Crystal record: Y3Pt2Hg3 (P-62m)

This crystal was derived from Y3Pt2Au3 (P-62m) by replacing Au by Hg.

Method
The geometry is from r2SCAN (VASP, 450 eV cutoff) under symmetry constraints. Single-point runs followed with the hybrid HSE06 (VASP). Values from PBEsol (VASP) and the machine-learned potential SevenNet-0 follow a separate relaxation.

Computing times, on virtual CPUs of a shared Intel Xeon server
Method | k-points | One run
r2SCAN (VASP) | 6×6×10 | not given
r2SCAN (GPAW) | 6×6×10 | 3.7 min on 8 CPUs
PBEsol (VASP) | 6×6×10 | not given
TPSS (VASP) | 6×6×10 | not given
HSEsol (VASP) | 6×6×8 | not given
HSE06 (VASP) | 6×6×8 | not given
SevenNet-0 | n/a | under 1 s on 1 CPU
One run is the wall time to compute the 8-atom cell from scratch, at fixed geometry with those k-points, plus any analysis of its bands, orbitals and charges, which differs between methods. HSEsol (VASP) takes its exact exchange from every second k-point along each axis. HSE06 (VASP) takes its exact exchange from every second k-point along each axis.

HSE06 tends to make a metal's bands too wide and its moments too large, so a GGA is often nearer to measurement. The density of states is a broadened average over interpolated bands, and can be 20% or more from the value at the Fermi level itself.

Properties
Property | r2SCAN | HSE06 | PBEsol | SevenNet-0
Formation energy (eV/atom) | −0.927 | n/a | −0.881 | −0.843
Volume per atom (Å³) | 22.91 | n/a | 22.15 | 23.53
Bulk modulus (GPa) | n/a | n/a | n/a | 78
Density of states at E_F (states/eV per atom) | 0.58 | 0.46 | 0.61 | n/a

It has no band gap in r2SCAN. It has none in HSEsol or HSE06 either.

Stability
At 0 K, SevenNet-0 finds a vibration that is very soft or unstable.

Structure
The crystal is hexagonal (P-62m). Its primitive cell in extended XYZ format, in Å:
8
Lattice="7.6425 0 0 -3.8213 6.6186 0 0 0 3.6235" pbc="T T T"
Y -2.221 3.847 0
Y 4.442 0 0
Y 1.6 2.772 0
Pt 3.821 2.206 1.812
Pt 0 4.412 1.812
Hg -0.88 1.525 1.812
Hg 1.761 0 1.812
Hg 2.941 5.094 1.812